Relaxed structures: Ca2HfPbO6

In Ca2HfPbO6, one O atom in 24 (site 1 of 3) was replaced by N, F or Cl. All runs used one cell of 40 atoms, in which the atoms and the lattice relaxed.

Ca2HfPbO6 (P21/c), relaxed in r2SCAN:
{"group": "P2_1/c", "cell": {"a": 5.601, "b": 5.817, "c": 9.802, "beta": 124.64}, "sites": [["Ca", "4e", 0.2325, 0.0555, 0.7476], ["Hf", "2d", 0.5, 0, 0.5], ["O", "4e", 0.1423, 0.1917, 0.4429], ["O", "4e", 0.2479, 0.7047, 0.4364], ["O", "4e", 0.3706, 0.0481, 0.256], ["Pb", "2a", 0, 0, 0]]}

Ca2HfPbO6 (P21/c), relaxed in PBEsol:
{"group": "P2_1/c", "cell": {"a": 5.585, "b": 5.805, "c": 9.775, "beta": 124.59}, "sites": [["Ca", "4e", 0.2315, 0.0559, 0.747], ["Hf", "2d", 0.5, 0, 0.5], ["O", "4e", 0.1411, 0.1904, 0.4422], ["O", "4e", 0.2469, 0.705, 0.4343], ["O", "4e", 0.3737, 0.0504, 0.2565], ["Pb", "2a", 0, 0, 0]]}

N substituting for O (site 1 of 3) in Ca2HfPbO6 (P21/c), 1 in 24, spin-polarized, relaxed in r2SCAN:
40
Lattice="5.6283 5.8409 -0.0022 -5.6184 5.8314 -0.0034 -5.5946 -0.0086 8.051" pbc="T T T"
Hf -2.811 2.927 -0.001
Pb -5.598 5.826 0.013
O -1.126 1.781 0.447
O -1.774 4.643 0.532
O 3.931 4.606 0.536
O -1.083 7.614 0.475
O -3.461 8.495 1.93
O -3.452 2.629 1.976
Ca -0.114 3.229 2.002
Ca -2.726 6.148 2.035
Ca 2.906 6.147 2.008
Ca -0.065 9.08 1.994
O -4.955 5.537 2.078
O 0.664 5.529 2.06
O -1.068 1.714 3.495
O -1.048 7.554 3.519
O -1.677 4.712 3.577
O -1.661 10.544 3.555
Pb -2.808 2.915 4.036
Hf -5.619 5.84 4.038
Hf 0.023 5.823 4.004
Pb -2.795 8.758 4.004
O -3.941 1.128 4.495
O -3.922 6.965 4.466
O -4.532 9.948 4.528
O -4.539 4.132 4.62
Ca -5.555 2.518 6.037
Ca -8.508 5.494 6.008
Ca -2.84 5.549 6.02
O -0.597 6.088 5.993
O -6.298 6.174 5.961
Ca -5.479 8.434 6.049
O -2.129 3.202 6.086
O -2.14 9.033 6.073
O -3.851 7.078 7.512
N -4.465 4.066 7.557
O -9.428 6.994 7.556
O -4.46 9.872 7.585
Pb -5.603 5.829 8.016
Hf -8.338 8.708 8.032

N substituting for O (site 1 of 3) in Ca2HfPbO6 (P21/c), 1 in 24, spin-polarized, relaxed in PBEsol:
40
Lattice="5.6142 5.8306 0.0031 -5.5992 5.8162 -0.008 -5.5709 -0.0106 8.0228" pbc="T T T"
Hf -2.801 2.919 -0.002
Pb -5.579 5.809 0.012
O -1.114 1.789 0.444
O -1.769 4.627 0.545
O -1.077 7.6 0.474
O 3.916 4.596 0.558
O -3.46 8.462 1.919
O -3.455 2.608 1.965
Ca -0.111 3.228 1.986
Ca -2.707 6.136 2.028
Ca 2.9 6.135 2.014
Ca -0.066 9.056 1.976
O -4.917 5.503 2.076
O 0.68 5.503 2.057
O -1.058 1.705 3.457
O -1.035 7.533 3.486
O -1.648 10.525 3.537
O -1.67 4.708 3.557
Pb -2.795 2.909 4.024
Hf -5.598 5.828 4.022
Hf 0.025 5.81 3.995
Pb -2.779 8.737 3.994
O -3.927 1.118 4.483
O -3.905 6.943 4.459
O -4.515 9.928 4.531
O -4.522 4.13 4.645
O -6.293 6.177 5.931
Ca -5.529 2.507 6.037
Ca -8.479 5.479 5.978
Ca -2.832 5.529 6.002
O -0.603 6.085 5.972
Ca -5.448 8.409 6.038
O -2.093 3.204 6.068
O -2.11 9.028 6.06
N -4.422 4.063 7.505
O -9.39 6.98 7.509
O -3.826 7.068 7.471
O -4.438 9.842 7.556
Pb -5.574 5.805 7.979
Hf -8.31 8.69 8

F substituting for O (site 1 of 3) in Ca2HfPbO6 (P21/c), 1 in 24, relaxed in r2SCAN:
40
Lattice="5.6094 5.8494 -0.0234 -5.6375 5.8766 -0.0062 -5.608 -0.0069 8.1066" pbc="T T T"
Pb -0.005 0.002 0.006
Pb -0.055 5.958 0.023
Hf -2.739 8.748 0.006
O -1.08 1.853 0.402
O 3.723 4.747 0.37
O -1.069 7.845 0.5
O -1.815 4.646 0.589
O -3.488 8.528 1.94
O -3.453 2.613 1.978
Ca -0.123 3.244 2.012
Ca 2.906 6.173 2.01
O 0.716 5.486 2.139
O -5.043 5.586 2.057
Ca -2.813 6.158 2.103
Ca -0.044 9.137 2.108
O -1.079 1.711 3.481
O -1.69 10.558 3.502
O -1.698 4.725 3.617
O -1.064 7.566 3.567
Hf 0.018 5.819 4.019
Pb -2.834 8.799 4.02
Pb -2.808 2.909 4.061
Hf -5.664 5.882 4.07
O -3.925 6.961 4.435
O -4.584 4.131 4.542
O -3.95 1.141 4.559
O -4.57 9.983 4.588
O -6.357 6.231 5.939
Ca -5.579 2.524 5.999
Ca -2.829 5.557 6.023
O -0.601 6.105 6.017
O -2.18 3.205 6.125
Ca -8.558 5.537 6.08
Ca -5.533 8.491 6.1
O -2.161 9.104 6.089
F -4.518 3.864 7.542
O -3.818 7.104 7.477
O -9.439 7.042 7.636
O -4.503 9.927 7.626
Hf -8.42 2.942 8.099

F substituting for O (site 1 of 3) in Ca2HfPbO6 (P21/c), 1 in 24, relaxed in PBEsol:
40
Lattice="5.5945 5.836 -0.0233 -5.6207 5.8614 -0.0073 -5.5914 -0.0086 8.0858" pbc="T T T"
Pb -0.006 0.003 0.009
Pb -0.054 5.945 0.025
Hf -2.73 8.73 0.006
O -1.072 1.861 0.401
O 3.695 4.748 0.37
O -1.049 7.847 0.494
O -1.811 4.637 0.601
O -3.489 8.493 1.93
O -3.453 2.592 1.967
Ca -0.126 3.236 2.006
Ca 2.9 6.157 2.013
O 0.727 5.46 2.133
O -5.017 5.558 2.057
Ca -2.807 6.141 2.107
Ca -0.039 9.113 2.112
O -1.072 1.697 3.453
O -1.055 7.541 3.543
O -1.682 10.532 3.481
O -1.692 4.715 3.598
Hf 0.019 5.802 4.007
Pb -2.826 8.775 4.011
Pb -2.798 2.898 4.052
Hf -5.648 5.863 4.063
O -3.904 6.924 4.422
O -4.582 4.111 4.535
O -3.937 1.126 4.554
O -4.564 9.954 4.59
O -6.349 6.224 5.925
Ca -5.561 2.513 5.987
Ca -2.817 5.543 6.01
O -0.609 6.099 5.996
O -2.161 3.21 6.113
Ca -8.536 5.52 6.066
Ca -5.516 8.469 6.101
O -2.139 9.092 6.077
O -3.809 7.093 7.439
F -4.507 3.859 7.514
O -9.405 7.028 7.603
O -4.481 9.905 7.595
Hf -8.394 2.934 8.078

Cl substituting for O (site 1 of 3) in Ca2HfPbO6 (P21/c), 1 in 24, relaxed in r2SCAN:
40
Lattice="5.6228 5.856 0.0048 -5.7385 5.9681 0.0004 -5.6496 0.0596 8.1236" pbc="T T T"
Hf -2.853 2.998 0.013
Hf -2.729 8.827 0.039
Pb -0.181 6.17 0.169
O 3.71 4.801 0.326
O -1.182 1.808 0.458
O -0.967 8.164 0.49
O -1.862 4.67 0.669
O -3.487 2.657 2.003
Ca -0.155 3.243 2.013
Ca 2.952 6.215 2.001
O -3.549 8.61 1.965
O -5.208 5.725 2.074
O 0.729 5.514 2.171
Ca -2.969 6.161 2.159
Ca -0.028 9.284 2.225
O -1.103 1.725 3.508
O -1.727 4.762 3.643
O -1.123 7.611 3.593
O -1.787 10.658 3.589
Hf 0.002 5.808 4.023
Pb -2.967 8.897 4.016
Pb -2.835 2.943 4.101
Hf -5.784 6.011 4.131
O -4.673 4.195 4.404
O -4.002 7.03 4.458
O -4.015 1.188 4.59
O -4.704 10.085 4.605
Ca -5.841 2.549 5.622
O -0.607 6.165 6.048
O -6.449 6.359 5.997
O -2.18 3.257 6.148
Ca -8.666 5.654 6.112
Ca -2.854 5.685 6.123
O -2.313 9.176 6.11
Ca -5.609 8.646 6.195
Cl -4.799 3.962 7.493
O -3.938 7.233 7.556
O -4.542 10.121 7.671
O -9.373 7.092 7.823
Pb -5.613 0.097 8.114

Cl substituting for O (site 1 of 3) in Ca2HfPbO6 (P21/c), 1 in 24, relaxed in PBEsol:
40
Lattice="5.6068 5.838 0.0075 -5.7207 5.9483 0.0019 -5.6319 0.0615 8.1038" pbc="T T T"
Hf -2.842 2.991 0.013
Hf -2.719 8.799 0.044
Pb -0.178 6.15 0.169
O 3.679 4.798 0.325
O -1.176 1.813 0.461
O -0.946 8.156 0.491
O -1.855 4.662 0.679
O -3.484 2.638 1.993
Ca -0.154 3.236 2.004
Ca 2.947 6.198 2.002
O -3.549 8.569 1.957
O -5.183 5.691 2.078
O 0.737 5.49 2.165
Ca -2.963 6.141 2.161
Ca -0.022 9.249 2.238
O -1.095 1.714 3.48
O -1.724 4.753 3.625
O -1.109 7.588 3.585
O -1.78 10.629 3.572
Hf 0.001 5.79 4.014
Pb -2.959 8.867 4.011
Pb -2.824 2.931 4.094
Hf -5.767 5.989 4.127
O -4.67 4.174 4.402
O -3.979 6.987 4.449
O -4.003 1.175 4.589
O -4.699 10.049 4.609
Ca -5.825 2.537 5.613
O -0.617 6.15 6.029
O -6.438 6.351 5.985
O -2.164 3.26 6.139
Ca -8.641 5.638 6.101
Ca -2.845 5.665 6.117
O -2.291 9.163 6.103
Ca -5.591 8.624 6.197
Cl -4.785 3.95 7.473
O -3.925 7.222 7.522
O -4.516 10.095 7.642
O -9.337 7.074 7.798
Pb -5.596 0.099 8.096
